Relaxed structures from a DFT study of Cl on As's site in GaAs (F-43m)

They can include metastable forms and reference structures, such as a clean host or a free molecule. Learned potentials proposed many of the starting structures, and made any amorphous part.

A periodic cell (As26ClGa27), relaxed in r2SCAN:
54
Lattice="-8.502 0 8.502 0 8.502 8.502 -8.502 8.502 0" pbc="T T T"
Ga -5.654 2.826 2.863
Ga -2.78 5.601 2.875
Ga -11.244 8.603 2.884
Ga -5.466 8.168 3.045
As -9.723 10.088 4.083
As -4.223 4.214 4.289
As -7.103 7.007 4.348
Ga -8.531 8.599 5.603
Ga -8.518 14.106 5.637
Ga -8.485 2.859 5.694
Ga -5.637 5.622 5.719
Ga -11.334 5.72 5.689
Ga -2.826 8.49 5.68
Ga -11.327 11.26 5.69
Ga -14.145 8.588 5.768
As -7.128 4.318 7.117
As -4.249 7.09 7.108
As -9.961 7.221 7.055
As -7.077 9.93 7.081
As -9.928 12.719 7.087
As -12.931 10.076 7.292
Ga -0.176 8.152 8.315
Ga -11.311 2.846 8.528
Ga -8.563 5.8 8.45
Ga -5.663 8.534 8.523
Ga -11.412 8.584 8.501
Ga -8.503 11.328 8.511
Ga -11.359 14.129 8.496
Ga -5.659 14.124 8.523
Ga -6.074 3.065 8.936
As -9.888 4.309 9.879
As -12.657 6.98 9.926
As -7.076 7.118 9.936
Cl -15.521 8.938 9.872
As -9.932 9.931 9.939
As -4.223 9.932 9.94
As -7.08 12.724 9.941
As -12.76 12.828 9.988
As -9.984 15.51 9.964
Ga -8.005 3.109 10.868
Ga -8.494 8.528 11.349
Ga -11.34 11.362 11.337
Ga -8.492 14.136 11.353
Ga -14.093 14.311 11.424
As -12.763 9.918 12.745
As -15.52 12.819 12.749
As -9.904 7.079 12.761
As -7.083 9.93 12.792
As -9.935 12.759 12.792
As -12.692 15.731 12.822
Ga -14.175 11.355 14.171
As -15.554 15.473 15.509
As -9.885 9.908 15.62
As -12.72 12.743 15.583

A periodic cell (As63ClGa64), relaxed in r2SCAN:
128
Lattice="-11.336 0 11.336 0 11.336 11.336 -11.336 11.336 0" pbc="T T T"
Ga -2.814 5.648 2.842
Ga -5.609 8.415 2.847
Ga -14.089 11.402 2.849
Ga -8.31 10.988 3.021
As -12.526 12.884 4.025
As -4.228 4.222 4.246
As -7.066 7.037 4.265
As -9.939 9.807 4.331
Ga -0.005 5.654 5.649
Ga -11.353 11.401 5.589
Ga -14.073 14.122 5.575
Ga -5.648 5.618 5.683
Ga -8.484 8.424 5.715
Ga -14.163 8.52 5.662
Ga -2.835 8.491 5.669
Ga -5.672 11.317 5.658
Ga -16.984 11.353 5.683
As -12.751 9.976 7.039
As -7.086 4.224 7.105
As -9.93 7.057 7.111
As -4.248 7.067 7.083
As -7.085 9.904 7.083
As -9.914 12.747 7.065
As -15.582 12.786 7.084
As -12.744 15.562 7.062
Ga -11.348 19.755 8.443
Ga -11.318 2.843 8.508
Ga -14.171 5.688 8.496
Ga -8.491 5.659 8.51
Ga -17.004 8.518 8.504
Ga -5.663 8.491 8.496
Ga -11.338 8.556 8.459
Ga -14.185 11.349 8.487
Ga -8.498 11.337 8.492
Ga -2.827 11.317 8.502
Ga -11.328 14.157 8.49
Ga -14.184 16.955 8.483
Ga -8.493 16.981 8.487
Ga -19.823 11.4 8.577
Ga -17.089 14.124 8.589
As -9.963 4.315 9.918
As -7.086 7.09 9.92
As -12.797 7.186 9.868
As -9.916 9.931 9.912
As -4.25 9.904 9.917
As -15.631 9.974 9.921
As -12.757 12.752 9.911
As -7.075 12.751 9.909
As -15.606 15.561 9.921
As -9.912 15.572 9.909
As -12.766 18.374 9.9
As -18.638 12.883 10.139
Ga -0.188 10.985 11.138
Ga -14.155 2.837 11.347
Ga -5.676 5.658 11.325
Ga -11.401 5.77 11.267
Ga -8.503 8.512 11.338
Ga -14.207 8.554 11.331
Ga -11.339 11.341 11.33
Ga -5.658 11.338 11.331
Ga -17.077 11.398 11.324
Ga -14.177 14.157 11.337
Ga -8.496 14.16 11.331
Ga -11.342 16.973 11.325
Ga -14.217 19.761 11.317
Ga -8.498 19.776 11.334
Ga -8.937 3.073 11.774
As -12.743 4.307 12.701
As -15.547 7.048 12.739
As -9.915 7.093 12.748
As -18.331 9.799 12.734
As -7.077 9.932 12.75
Cl -21.23 11.762 12.723
As -4.23 12.746 12.748
As -7.073 15.572 12.745
As -12.753 9.927 12.754
As -15.601 12.748 12.756
As -9.917 12.75 12.75
As -12.759 15.571 12.755
As -18.421 15.655 12.8
As -15.615 18.394 12.763
As -9.915 18.374 12.75
As -12.831 21.143 12.772
Ga -10.85 3.088 13.689
Ga -11.326 8.508 14.165
Ga -5.621 8.561 14.172
Ga -14.175 11.335 14.169
Ga -8.493 11.345 14.172
Ga -17.013 14.18 14.152
Ga -11.335 14.161 14.17
Ga -5.655 14.158 14.162
Ga -14.178 16.986 14.171
Ga -8.49 16.972 14.175
Ga -19.768 17.114 14.236
Ga -11.33 19.777 14.164
As -12.748 7.089 15.581
As -15.583 9.902 15.582
As -9.915 9.931 15.59
As -18.443 12.745 15.558
As -12.758 12.752 15.59
As -7.074 12.754 15.591
As -15.599 15.579 15.594
As -9.919 15.572 15.594
As -21.2 15.65 15.577
As -12.764 18.397 15.599
As -18.365 18.526 15.633
As -15.538 21.315 15.586
Ga -8.492 8.557 17.044
Ga -11.336 11.337 17.007
Ga -19.851 14.177 16.99
Ga -14.174 14.166 17.006
Ga -8.502 14.156 17.012
Ga -16.997 17.023 17.005
Ga -11.339 16.984 17.013
As -12.748 9.904 18.416
As -15.585 12.735 18.416
As -9.92 12.747 18.435
As -18.405 15.576 18.401
As -12.763 15.578 18.434
As -21.237 18.388 18.384
As -15.584 18.443 18.418
As -18.417 21.315 18.467
Ga -16.994 14.165 19.829
As -15.565 15.575 21.24
As -18.403 18.393 21.238
As -21.232 21.135 21.165
As -12.725 12.743 21.273
Ga -16.986 16.982 22.663

A periodic cell (As26ClGa27), relaxed in r2SCAN:
54
Lattice="-8.502 0 8.502 0 8.502 8.502 -8.502 8.502 0" pbc="T T T"
Ga -8.495 5.663 2.84
Ga -2.799 0.1 2.885
Ga -5.659 2.858 2.856
Ga -2.795 5.632 2.879
Ga -5.478 8.276 2.972
As -9.823 10.061 4.165
As -4.257 4.265 4.292
As -7.121 7.097 4.284
Ga -8.546 8.6 5.646
Ga -5.678 0.036 5.698
Ga -8.496 2.854 5.672
Ga -0.03 5.634 5.651
Ga -11.343 5.715 5.69
Ga -5.674 5.691 5.694
Ga -2.842 8.527 5.685
Ga -11.316 11.329 5.669
As -7.139 4.308 7.108
As -4.263 7.12 7.109
As -9.931 7.16 7.079
As -12.783 9.969 7.131
As -7.085 9.96 7.085
As -9.943 12.769 7.112
Ga -0.125 8.276 8.328
Ga -5.636 3 8.483
Ga -8.556 5.743 8.534
Ga -2.85 5.692 8.523
Ga -11.351 8.536 8.523
Ga -5.674 8.559 8.52
Ga -8.51 11.355 8.507
Ga -5.657 14.148 8.504
Ga -11.304 2.902 8.559
Cl -15.185 9.187 9.508
As -12.668 6.995 9.923
As -7.082 7.132 9.932
As -9.921 9.94 9.937
As -4.24 9.961 9.934
As -7.084 12.757 9.93
As -9.873 4.283 9.972
As -12.766 12.812 9.988
As -9.94 15.597 9.97
Ga -16.697 11.283 11.068
Ga -11.331 11.354 11.341
Ga -5.681 5.752 11.406
Ga -8.506 8.522 11.354
As -15.617 12.801 12.732
As -9.925 7.109 12.777
As -7.087 9.941 12.768
As -12.773 9.959 12.756
As -9.931 12.778 12.776
As -12.728 15.669 12.784
Ga -14.211 11.409 14.157
As -15.576 15.5 15.521
As -9.908 9.956 15.616
As -12.729 12.752 15.585

A periodic cell (As26ClGa27, charge -2), relaxed in r2SCAN:
54
Lattice="-8.502 0 8.502 0 8.502 8.502 -8.502 8.502 0" pbc="T T T"
Ga -0.229 3.11 3.06
As -4.281 4.259 4.239
As -7.125 7.068 4.211
As -9.947 9.884 4.279
Ga -5.715 5.716 5.628
Ga -5.681 11.249 5.571
Ga -2.846 2.857 5.668
Ga -8.501 8.426 5.673
As -7.133 4.247 6.996
As -4.252 7.12 7.029
As -9.946 7.02 7.073
As -12.737 9.881 7.068
As -7.116 9.902 7.073
As -9.93 12.797 7.09
Ga -5.461 3.099 8.284
Ga -2.791 11.214 8.423
Ga -8.517 5.611 8.506
Ga -2.752 5.819 8.499
Ga -11.345 8.426 8.519
Ga -5.683 8.473 8.477
Ga -8.524 11.343 8.496
Ga -16.526 8.778 8.977
As -10.028 4.256 9.892
As -12.809 7.074 9.9
As -7.112 7.058 9.909
As -9.948 9.901 9.905
As -4.268 9.897 9.908
As -7.109 12.771 9.909
As -12.632 12.871 9.889
As -9.831 15.669 9.915
Cl -15.307 11.324 10.22
Ga -14.656 8.565 10.872
Ga -5.687 5.649 11.331
Ga -11.395 5.721 11.313
Ga -8.543 8.473 11.338
Ga -11.452 11.249 11.337
Ga -5.701 11.33 11.314
Ga -11.343 16.96 11.304
Ga -8.594 14.137 11.372
As -12.996 9.753 12.526
As -7.107 9.898 12.748
As -9.968 12.637 12.749
As -9.989 7.122 12.774
As -12.756 15.565 12.757
As -15.628 12.874 12.895
Ga -11.417 8.698 14.108
Ga -8.596 11.212 14.224
Ga -11.364 14.08 14.153
Ga -14.209 16.957 14.17
Ga -8.518 5.818 14.271
As -12.768 12.638 15.552
As -9.804 9.705 15.716
As -15.593 15.662 15.684
Ga -14.142 14.136 16.932

A periodic cell (As26ClGa27, charge +1, atomic moments summing to 0.6 μB), relaxed in r2SCAN:
54
Lattice="-8.502 0 8.502 0 8.502 8.502 -8.502 8.502 0" pbc="T T T"
Ga -0.117 2.937 2.954
Ga -5.557 8.383 2.96
As -4.258 4.257 4.238
As -7.115 7.074 4.259
As -9.939 9.912 4.253
Ga -2.836 2.851 5.654
Ga -5.662 5.673 5.659
Ga -8.512 8.518 5.678
Ga -2.84 8.498 5.659
Ga -5.685 11.349 5.682
As -7.103 4.269 7.065
As -9.932 7.093 7.076
As -4.255 7.093 7.079
As -12.747 9.929 7.054
As -7.092 9.926 7.083
As -9.922 12.764 7.075
Ga -5.573 2.927 8.39
Ga -0.143 8.376 8.36
Ga -8.505 5.692 8.49
Ga -2.834 5.675 8.485
Ga -11.333 8.528 8.484
Ga -5.677 8.508 8.489
Ga -8.515 11.344 8.487
Ga -2.861 11.351 8.506
Ga -5.686 14.162 8.502
As -9.927 4.266 9.896
As -12.753 7.09 9.885
As -7.095 7.101 9.906
As -9.923 9.928 9.907
As -4.268 9.927 9.905
As -7.093 12.747 9.905
As -12.754 12.773 9.915
As -9.934 15.585 9.936
Cl -15.627 9.842 10.06
Ga -11.344 5.677 11.334
Ga -5.677 5.696 11.314
Ga -8.512 8.512 11.321
Ga -2.861 8.524 11.321
Ga -5.674 11.345 11.326
Ga -11.328 11.352 11.309
Ga -8.499 14.157 11.316
As -9.921 7.096 12.742
As -7.096 9.928 12.731
As -9.929 12.769 12.741
As -12.761 15.599 12.741
As -12.745 9.962 12.758
As -15.572 12.775 12.752
Ga -5.673 8.53 14.139
Ga -8.495 11.354 14.137
Ga -8.514 5.678 14.162
Ga -11.345 14.187 14.155
As -9.937 9.969 15.564
As -12.757 12.774 15.58
As -15.566 15.593 15.567

A periodic cell (As26ClGa27, charge +2), relaxed in HSE06:
54
Lattice="-8.502 0 8.502 0 8.502 8.502 -8.502 8.502 0" pbc="T T T"
Ga -5.657 2.837 2.841
Ga -2.83 5.683 2.857
Ga -0.193 3.05 3.04
Ga -5.548 8.376 2.959
As -4.247 4.256 4.253
As -7.111 7.077 4.268
As -9.928 9.896 4.277
Ga -2.821 2.868 5.676
Ga -11.331 5.679 5.674
Ga -5.644 5.683 5.669
Ga -0.008 5.683 5.683
Ga -8.483 8.519 5.703
Ga -2.824 8.482 5.678
Ga -5.66 11.328 5.704
As -7.126 4.28 7.066
As -9.918 7.099 7.085
As -4.249 7.094 7.1
As -12.724 9.899 7.074
As -7.073 9.926 7.105
As -9.901 12.757 7.103
Ga -5.453 3.064 8.295
Ga -0.115 8.371 8.386
Ga -8.491 5.718 8.513
Ga -2.818 5.683 8.493
Ga -11.301 8.518 8.522
Ga -5.662 8.509 8.512
Ga -8.492 11.338 8.514
Ga -2.857 11.331 8.511
Ga -5.665 14.146 8.52
As -9.932 4.278 9.88
As -12.736 7.08 9.896
As -7.075 7.103 9.929
Cl -15.58 9.759 9.944
As -9.901 9.925 9.932
As -4.253 9.925 9.924
As -7.074 12.744 9.928
As -12.72 12.778 9.969
As -9.917 15.577 9.96
Ga -5.664 5.711 11.34
Ga -8.491 8.51 11.342
Ga -2.853 8.516 11.331
Ga -11.3 11.328 11.344
Ga -8.485 14.144 11.336
As -7.076 9.926 12.749
As -9.903 7.095 12.755
As -12.738 9.946 12.767
As -15.536 12.778 12.786
As -9.914 12.765 12.764
As -12.741 15.601 12.766
Ga -8.494 11.328 14.145
Ga -5.671 8.518 14.151
As -9.917 9.954 15.59
As -12.743 12.765 15.592
As -15.544 15.579 15.589

A periodic cell (As26ClGa27, charge +1, net moment 1 μB), relaxed in HSE06:
54
Lattice="-8.502 0 8.502 0 8.502 8.502 -8.502 8.502 0" pbc="T T T"
Ga -2.842 2.846 0.015
Ga -2.84 0.027 2.844
Ga -5.656 2.844 2.846
Ga -8.49 5.651 2.837
Ga -2.827 5.678 2.853
Ga -0.1 2.955 2.95
Ga -5.543 8.367 2.958
As -4.24 4.259 4.26
As -7.104 7.077 4.274
As -9.918 9.929 4.266
Ga -5.659 0.027 5.661
Ga -8.487 2.847 5.659
Ga -11.33 5.687 5.673
Ga -5.647 5.677 5.675
Ga -8.496 8.528 5.687
Ga -2.825 8.492 5.677
Ga -5.672 11.347 5.687
Ga -11.323 11.356 5.679
Ga -8.501 14.18 5.682
As -7.096 4.278 7.082
As -9.915 7.106 7.088
As -4.243 7.093 7.099
As -12.738 9.93 7.084
As -7.075 9.929 7.098
As -9.906 12.762 7.097
Ga -5.551 2.956 8.402
Ga -0.105 8.371 8.398
Ga -8.495 5.704 8.507
Ga -11.317 8.529 8.506
Ga -5.66 8.514 8.51
Ga -8.495 11.344 8.508
Ga -11.32 14.18 8.503
Ga -5.665 14.154 8.512
As -9.921 4.278 9.906
As -12.73 7.077 9.897
As -7.077 7.103 9.926
Cl -15.569 9.731 9.94
As -9.906 9.93 9.927
As -4.247 9.931 9.926
As -7.075 12.75 9.928
As -12.737 12.781 9.943
As -9.922 15.584 9.957
Ga -5.662 5.703 11.342
Ga -8.494 8.514 11.342
Ga -11.318 11.347 11.331
As -9.904 7.094 12.759
As -12.739 9.95 12.767
As -7.079 9.931 12.755
As -15.562 12.781 12.77
As -9.918 12.763 12.763
As -12.743 15.607 12.763
As -9.915 9.953 15.59
As -12.742 12.764 15.588
As -15.55 15.585 15.583

A periodic cell (As26ClGa27), relaxed in HSE06:
54
Lattice="-8.502 0 8.502 0 8.502 8.502 -8.502 8.502 0" pbc="T T T"
Ga -2.805 2.795 0.042
Ga -5.656 5.644 0.027
Ga -2.812 5.665 2.864
Ga -5.501 8.291 3.147
Ga -8.683 11.487 3.182
As -4.225 4.228 4.26
As -7.117 6.949 4.311
As -9.98 9.824 4.324
Ga -5.626 5.63 5.705
Ga -8.474 8.455 5.709
Ga -11.313 11.33 5.697
Ga -2.745 8.438 5.786
Ga -5.646 11.288 5.752
Ga -8.501 14.212 5.78
As -7.124 4.258 7.021
As -12.707 9.849 6.999
As -9.93 7.034 7.093
As -4.212 7.018 7.145
As -7.072 9.869 7.132
As -9.92 12.739 7.138
Ga -7.71 0.716 8.142
Ga -5.916 2.538 8.24
Ga -8.477 5.654 8.506
Ga -11.316 8.497 8.492
Ga -5.63 8.46 8.528
Ga -8.487 11.313 8.521
Ga -11.352 14.088 8.634
As -9.801 15.661 9.73
As -12.951 12.509 9.802
As -12.744 7.092 9.932
As -7.072 7.054 9.936
As -9.91 9.889 9.929
As -7.078 12.738 9.936
As -9.882 4.228 9.951
As -4.222 9.883 9.95
Cl -15.789 9.681 10.756
Ga -8.59 14.196 11.237
Ga -11.253 16.881 11.237
Ga -11.408 11.297 11.281
Ga -5.656 11.313 11.342
Ga -14.176 14.046 11.276
Ga -8.477 8.49 11.351
As -12.708 15.48 12.636
As -9.974 12.742 12.66
As -9.882 7.07 12.785
As -7.067 9.904 12.771
As -12.666 9.892 12.878
As -15.548 12.783 12.89
Ga -14.07 16.907 14.05
Ga -8.57 11.372 14.091
Ga -11.336 14.126 14.147
As -9.843 9.934 15.633
As -12.715 12.732 15.634
As -15.479 15.617 15.586

A periodic cell (As26ClGa27, charge -1, net moment 1 μB), relaxed in HSE06:
54
Lattice="-8.502 0 8.502 0 8.502 8.502 -8.502 8.502 0" pbc="T T T"
Ga -6.143 8.448 2.363
Ga -0.209 3.154 3.058
As -4.252 4.261 4.248
As -7.126 7.062 4.212
As -9.917 9.9 4.261
Ga -5.662 5.74 5.62
Ga -2.83 2.843 5.672
Ga -8.485 8.456 5.673
As -7.111 4.308 6.992
As -9.934 7.053 7.071
As -4.21 7.117 7.056
As -12.742 9.9 7.087
As -7.081 9.9 7.079
As -9.906 12.765 7.097
Ga -5.444 3.155 8.293
Ga -8.493 5.669 8.509
Ga -2.753 5.759 8.505
Ga -11.331 8.457 8.521
Ga -5.648 8.485 8.491
Ga -8.495 11.323 8.51
Ga -16.51 8.505 8.988
As -10.01 4.308 9.891
As -12.792 7.066 9.882
As -7.077 7.083 9.926
As -9.924 9.9 9.924
As -4.232 9.9 9.923
As -7.08 12.749 9.923
As -12.626 12.838 9.941
As -9.846 15.594 9.953
Cl -15.403 11.111 10.1
Ga -11.381 5.74 11.341
Ga -5.667 11.321 11.335
Ga -14.164 14.167 11.343
Ga -11.324 16.961 11.323
Ga -8.511 8.484 11.356
Ga -11.421 11.219 11.376
Ga -8.567 14.082 11.398
As -12.942 9.713 12.563
As -9.946 7.117 12.794
As -7.078 9.9 12.77
As -9.942 12.611 12.785
As -12.725 15.561 12.778
As -15.564 12.836 12.881
Ga -14.13 11.218 14.086
Ga -11.338 8.654 14.167
Ga -11.332 14.076 14.173
Ga -14.179 16.959 14.179
Ga -8.497 5.757 14.251
Ga -8.541 11.213 14.26
As -12.72 12.611 15.563
As -15.547 15.589 15.657
As -9.72 9.706 15.783
Ga -14.104 14.082 16.942
Ga -11.244 11.212 16.962

A periodic cell (As26ClGa27, charge -2), relaxed in HSE06:
54
Lattice="-8.502 0 8.502 0 8.502 8.502 -8.502 8.502 0" pbc="T T T"
Ga -0.236 3.089 3.084
As -7.092 7.08 4.195
As -4.248 4.248 4.252
As -9.935 9.844 4.287
Ga -5.676 5.731 5.613
Ga -5.64 11.212 5.594
Ga -8.472 8.407 5.685
Ga -11.328 11.329 5.676
As -7.088 4.267 6.979
As -4.21 7.102 7.046
As -9.917 7.001 7.089
As -12.715 9.844 7.069
As -7.088 9.877 7.091
As -9.907 12.758 7.098
Ga -5.419 3.086 8.267
Ga -8.481 5.594 8.521
Ga -11.319 8.408 8.535
Ga -5.649 8.449 8.491
Ga -2.757 11.194 8.46
Ga -8.492 11.319 8.512
Ga -11.24 14.271 8.514
Ga -16.499 8.728 8.993
As -10.023 4.27 9.914
As -7.08 7.041 9.925
As -12.81 7.086 9.917
As -9.912 9.877 9.919
As -4.246 9.874 9.93
As -7.079 12.75 9.924
As -12.616 12.814 9.914
As -9.815 15.629 9.923
Cl -15.455 11.344 10.051
Ga -14.628 8.627 10.886
Ga -11.39 5.733 11.328
Ga -5.668 11.316 11.334
Ga -14.177 14.103 11.331
Ga -11.331 16.916 11.314
Ga -8.511 8.449 11.356
Ga -11.412 11.212 11.366
Ga -8.559 14.113 11.391
As -12.948 9.719 12.559
As -9.957 7.103 12.796
As -7.07 9.874 12.757
As -9.933 12.611 12.772
As -12.739 15.513 12.762
As -15.593 12.812 12.891
Ga -11.35 8.699 14.158
Ga -8.541 11.194 14.244
Ga -11.332 14.055 14.173
Ga -14.186 16.914 14.172
Ga -16.992 14.269 14.266
As -12.733 12.611 15.572
As -15.575 15.622 15.686
As -9.733 9.695 15.769
Ga -14.11 14.112 16.949

A periodic cell (As26ClGa27, charge -4), relaxed in HSE06:
54
Lattice="-8.502 0 8.502 0 8.502 8.502 -8.502 8.502 0" pbc="T T T"
Ga -8.398 8.72 0.643
Ga -6.33 8.723 2.748
Ga -5.676 2.854 2.852
As -9.73 9.873 4.048
As -4.224 4.303 4.223
As -7.191 6.991 4.348
Ga -2.562 2.87 5.387
Ga -5.695 5.673 5.673
Ga -8.611 8.437 5.705
Ga -14.194 8.494 5.755
As -12.445 9.964 6.782
As -9.889 12.812 7.041
As -7.119 4.265 7.088
As -4.259 7.114 7.076
As -7.134 9.913 7.069
As -9.975 7.018 7.169
Ga -5.188 3.17 8.026
Ga -2.843 5.681 8.505
Ga -14.182 5.75 8.519
Ga -11.43 8.482 8.538
Ga -5.688 8.527 8.507
Ga -8.53 11.356 8.498
Ga -11.259 2.874 8.563
Ga -8.561 5.593 8.618
Cl -14.475 9.818 8.86
As -7.103 7.092 9.938
As -9.947 9.912 9.924
As -12.738 12.78 9.942
As -7.122 12.778 9.946
As -12.919 7.223 10.033
As -4.248 9.912 9.957
As -10.02 15.504 9.998
As -9.82 4.149 10.11
Ga -16.466 10.705 10.798
Ga -11.367 5.737 11.201
Ga -8.548 8.486 11.381
Ga -11.45 11.225 11.385
Ga -14.27 14.107 11.393
Ga -8.614 14.098 11.43
Ga -11.381 16.941 11.425
As -12.939 9.802 12.712
As -15.761 12.672 12.657
As -9.962 7.079 12.793
As -7.092 9.915 12.782
As -9.995 12.627 12.829
As -12.825 15.527 12.811
Ga -14.229 11.383 14.095
Ga -11.338 8.628 14.165
Ga -11.398 14.098 14.235
Ga -16.865 14.253 14.198
Ga -8.555 11.227 14.285
As -12.816 12.696 15.657
As -9.876 9.796 15.771
As -15.68 15.737 15.75

A periodic cell (As26ClGa27, charge -3, net moment 1 μB), relaxed in HSE06:
54
Lattice="-8.502 0 8.502 0 8.502 8.502 -8.502 8.502 0" pbc="T T T"
Ga -8.603 8.838 0.457
Ga -8.099 10.446 2.422
Ga -5.675 2.851 2.837
Ga -6.13 8.848 2.929
As -9.817 9.818 4.137
As -4.221 4.293 4.207
As -7.153 7.042 4.326
Ga -2.607 2.884 5.434
Ga -5.678 5.675 5.647
Ga -8.591 8.422 5.742
Ga -14.214 8.493 5.749
As -12.476 9.947 6.812
As -9.876 12.795 7.046
As -7.101 4.271 7.068
As -4.259 7.091 7.084
As -7.114 9.915 7.072
As -9.967 7.009 7.192
Ga -5.237 3.11 8.073
Ga -14.207 5.813 8.542
Ga -5.686 8.516 8.509
Ga -8.511 11.351 8.501
Ga -11.326 14.172 8.496
Ga -11.305 2.914 8.553
Ga -8.552 5.565 8.616
Ga -11.415 8.488 8.55
Cl -14.563 9.725 8.878
As -7.094 7.069 9.931
As -9.926 9.914 9.924
As -4.25 9.913 9.942
As -12.73 12.772 9.934
As -7.108 12.788 9.936
As -10.008 15.54 9.974
As -9.78 4.077 10.101
As -12.892 7.237 10.068
Ga -11.335 5.696 11.193
Ga -8.528 8.478 11.364
Ga -11.376 11.281 11.37
Ga -14.275 14.074 11.389
Ga -8.566 14.153 11.39
Ga -11.42 16.923 11.415
As -15.758 12.593 12.62
As -9.933 7.047 12.767
As -12.81 9.905 12.797
As -7.088 9.915 12.764
As -9.963 12.711 12.802
As -12.855 15.515 12.807
Ga -14.215 11.422 14.141
Ga -11.326 8.524 14.159
Ga -8.533 11.282 14.216
Ga -11.396 14.132 14.234
Ga -16.863 14.202 14.17
As -9.962 9.902 15.646
As -12.833 12.772 15.675
As -15.729 15.74 15.729

A periodic cell (As26ClGa27, charge +2), relaxed in DD-RSH-CAM:
54
Lattice="-8.502 0 8.502 0 8.502 8.502 -8.502 8.502 0" pbc="T T T"
Ga -5.656 2.843 2.846
Ga -2.832 5.682 2.851
Ga -5.554 8.39 2.949
Ga -0.179 3.038 3.027
As -4.242 4.259 4.258
As -7.113 7.082 4.26
As -9.921 9.888 4.272
Ga -2.824 2.854 5.675
Ga -11.328 5.682 5.675
Ga -5.65 5.682 5.667
Ga -8.478 8.516 5.708
Ga -2.828 8.491 5.674
Ga -5.665 11.325 5.715
Ga -8.498 14.181 5.682
As -7.128 4.275 7.07
As -9.918 7.101 7.09
As -4.242 7.087 7.095
As -12.731 9.888 7.079
As -7.077 9.924 7.115
As -9.909 12.762 7.093
Ga -5.465 3.049 8.313
Ga -0.104 8.385 8.399
Ga -8.488 5.719 8.516
Ga -11.298 8.52 8.528
Ga -5.655 8.506 8.507
Ga -8.495 11.348 8.507
Ga -2.862 11.327 8.51
Ga -5.669 14.138 8.518
Ga -11.321 14.181 8.504
As -9.932 4.274 9.875
As -12.744 7.081 9.89
As -7.077 7.114 9.925
Cl -15.576 9.776 9.945
As -9.887 9.926 9.926
As -4.26 9.928 9.927
As -7.075 12.741 9.929
As -12.725 12.774 9.98
As -9.913 15.582 9.966
Ga -5.67 5.718 11.335
Ga -8.496 8.505 11.348
Ga -2.857 8.518 11.329
Ga -11.292 11.322 11.339
Ga -8.485 14.138 11.336
As -7.078 9.927 12.742
As -9.907 7.088 12.763
As -12.744 9.959 12.765
As -15.527 12.772 12.78
As -9.921 12.765 12.764
As -12.739 15.598 12.765
Ga -5.675 8.518 14.144
Ga -8.493 11.328 14.138
As -9.913 9.957 15.589
As -12.738 12.767 15.588
As -15.54 15.585 15.594

A periodic cell (As26ClGa27, charge +1, net moment 1 μB), relaxed in DD-RSH-CAM:
54
Lattice="-8.502 0 8.502 0 8.502 8.502 -8.502 8.502 0" pbc="T T T"
Ga -2.845 2.843 0.016
Ga -2.843 0.028 2.839
Ga -5.653 2.847 2.847
Ga -8.487 5.65 2.836
Ga -0.091 2.948 2.942
Ga -5.551 8.377 2.95
As -4.239 4.263 4.262
As -7.104 7.08 4.272
As -9.912 9.924 4.261
Ga -5.663 0.028 5.659
Ga -8.486 2.843 5.656
Ga -11.33 5.686 5.673
Ga -5.652 5.675 5.68
Ga -8.492 8.528 5.691
Ga -2.825 8.502 5.676
Ga -5.671 11.344 5.692
Ga -11.324 11.35 5.678
As -7.103 4.273 7.085
As -9.915 7.104 7.087
As -4.239 7.094 7.095
As -12.743 9.925 7.09
As -7.075 9.931 7.104
As -9.909 12.767 7.094
Ga -5.561 2.948 8.411
Ga -0.099 8.381 8.404
Ga -8.492 5.706 8.51
Ga -11.313 8.528 8.509
Ga -5.657 8.511 8.507
Ga -8.499 11.347 8.505
Ga -11.326 14.178 8.509
Ga -5.667 14.152 8.516
As -9.916 4.273 9.9
As -12.732 7.081 9.897
As -7.078 7.111 9.925
Cl -15.571 9.734 9.939
As -9.901 9.931 9.927
As -4.254 9.932 9.925
As -7.076 12.746 9.927
As -12.74 12.774 9.95
As -9.919 15.586 9.958
Ga -11.325 5.675 11.35
Ga -5.665 5.705 11.338
Ga -8.497 8.512 11.345
Ga -11.312 11.344 11.332
As -7.078 9.933 12.749
As -9.909 7.094 12.762
As -12.743 9.954 12.762
As -15.555 12.774 12.766
As -9.917 12.766 12.764
As -12.743 15.607 12.763
Ga -16.997 14.178 14.179
As -9.912 9.956 15.593
As -12.742 12.766 15.589
As -15.55 15.587 15.586

A periodic cell (As26ClGa27), relaxed in DD-RSH-CAM:
54
Lattice="-8.502 0 8.502 0 8.502 8.502 -8.502 8.502 0" pbc="T T T"
Ga -2.805 2.793 0.044
Ga -5.658 5.643 0.029
Ga -2.813 5.667 2.856
Ga -5.506 8.297 3.144
Ga -8.678 11.483 3.179
As -4.223 4.23 4.256
As -7.12 6.945 4.307
As -9.982 9.82 4.321
Ga -5.624 5.63 5.706
Ga -8.473 8.453 5.706
Ga -11.312 11.332 5.697
Ga -2.746 8.435 5.787
Ga -5.645 11.287 5.753
Ga -8.504 14.211 5.78
As -7.123 4.255 7.024
As -12.71 9.853 7.001
As -9.931 7.034 7.092
As -4.208 7.015 7.149
As -7.073 9.868 7.133
As -9.923 12.743 7.143
Ga -7.721 0.703 8.164
Ga -5.922 2.532 8.256
Ga -8.475 5.655 8.506
Ga -11.316 8.5 8.491
Ga -5.628 8.46 8.529
Ga -8.487 11.313 8.521
Ga -11.347 14.092 8.646
As -9.779 15.684 9.699
As -12.955 12.506 9.793
As -9.877 4.225 9.949
As -12.748 7.098 9.928
As -7.071 7.056 9.937
As -9.91 9.89 9.931
As -7.08 12.739 9.939
As -4.221 9.881 9.954
Cl -15.791 9.68 10.76
Ga -8.596 14.206 11.226
Ga -11.242 16.875 11.226
Ga -11.411 11.3 11.277
Ga -5.657 11.312 11.344
Ga -14.173 14.044 11.272
Ga -8.475 8.492 11.354
As -12.705 15.481 12.628
As -9.972 12.745 12.653
As -9.883 7.069 12.782
As -7.068 9.905 12.78
As -12.663 9.893 12.877
As -15.545 12.785 12.89
Ga -8.577 11.37 14.097
Ga -11.337 14.126 14.144
Ga -14.071 16.901 14.054
As -9.846 9.924 15.642
As -12.713 12.733 15.635
As -15.487 15.614 15.592
